Tetragonal NaLiWO4 from first principles

This crystal was built from NaLiCrO4 (I-4) by replacing Cr by W.

How was it computed?
VASP relaxed the cell in HSE06, with PBE PAW potentials (Li_sv, O, Na_pv, W_sv), a 520 eV cutoff, Gaussian smearing of 0.02 eV, 25% exact exchange screened at 0.2 1/Å, and energies, forces and stresses corrected to twice the k-points along each axis by r2SCAN's change. That geometry also served for G0W0@HSE06 (VASP). A copy was also relaxed with r2SCAN (VASP).

Computing times, on virtual CPUs of a shared Intel Xeon server
Method | k-points | One run
HSE06 (VASP) | 3×3×3 | 6 min on 2 CPUs
r2SCAN (VASP) | 7×7×7 | 3.3 min on 1 CPU
LAK (VASP) | 7×7×7 | 6.3 min on 1 CPU
DD-RSH-CAM (VASP) | 4×4×4 | 3.7 min on 16 CPUs
G0W0@HSE06 (VASP) | 4×4×4 | 43 min on 16 CPUs
evGW0@r2SCAN (VASP) | 4×4×4 | 37 min on 16 CPUs
RPA@r2SCAN (VASP) | n/a | 44 min on 16 CPUs
G0W0+BSE (VASP) | 5×5×5 | 8.1 min on 16 CPUs
One run is the wall time to compute the 7-atom cell from scratch, at fixed geometry with those k-points, plus any analysis of its bands, orbitals and charges, which differs between methods. One run of DD-RSH-CAM (VASP) leaves out the run for its permittivity. Semilocal runs correct the energies, forces and stresses of HSE06 (VASP) for a coarse k-mesh, and a single run's time leaves them out. The time of a method with +BSE in its name includes its semilocal bands and screening, but not the run whose gap it borrows. The RPA's time for a cell covers about twenty starts of its program, on the primitive cell and several k-meshes, which count as one run.

The G0W0@HSE06 gap is rough, as its basis and k-mesh aren't fully converged. Spin-orbit coupling is left out of the properties listed below, though the crystal holds W. The HSE06 k-mesh is coarse, which can put its gap about 0.05 eV off.

Where are the atoms?
data_NaLiWO4
_symmetry_space_group_name_H-M 'I-4'
_symmetry_Int_Tables_number 82
_cell_length_a 5.249
_cell_length_b 5.249
_cell_length_c 8.355
_cell_angle_alpha 90
_cell_angle_beta 90
_cell_angle_gamma 90
loop_
_atom_site_label
_atom_site_fract_x
_atom_site_fract_y
_atom_site_fract_z
Li1 0 0 0.5
O1 0.3357 0.2214 0.126
Na1 0 0 0
W1 0.5 0 0.25

What does the calculation predict?
Band gap (eV): HSE06 gives 6.62, G0W0@HSE06 gives 7.86, r2SCAN gives 5.67
Formation energy (eV/atom): HSE06 gives −2.173, r2SCAN gives −2.314
Volume per atom (Å³): HSE06 gives 16.44, r2SCAN gives 16.03
Harmonic-mean electron mass (m_e): HSE06 gives 0.829

In HSE06 the gap is indirect; the conduction edge is mainly O s and Na s. The self-consistent evGW0@r2SCAN in the program VASP gives a band gap of 7.79 eV. HLE17 in the program VASP has no result, as it failed a test of convergence. Excitons were added by the Bethe-Salpeter equation (G0W0+BSE, in VASP), on PBEsol bands moved rigidly to the gap of G0W0@HSE06. In tests, such excitons' binding energies lay up to 35% above those of published calculations. The ions are held still. In a polar crystal their screening weakens the real binding, at times severalfold if it is well under 1 eV. The equation's k-mesh and limited bands can put its refractive index 5% off, or 10% near the absorption edge. Too narrow a borrowed gap puts the excitons too low by as much, and an index too high. In G0W0+BSE, the lowest direct exciton's binding energy is 3.27 eV, the lowest bright exciton's energy is 5.22 eV and the mean refractive index at 589 nm is 1.64. The binding energy counts from the smallest direct gap, and that exciton is dark or weak.

What is known of its stability?
At 0 K, the machine-learned potential PET-OMat-S finds no imaginary vibration in a supercell of 56 atoms. The RPA's numerical error is about 5 meV per atom in a crystal with a clear gap and 15 in one without, or at times three times that, so it doesn't resolve smaller differences. In RPA@r2SCAN (VASP), at the HSE06 geometry, this crystal's formation energy from the elements is −2.242 eV/atom.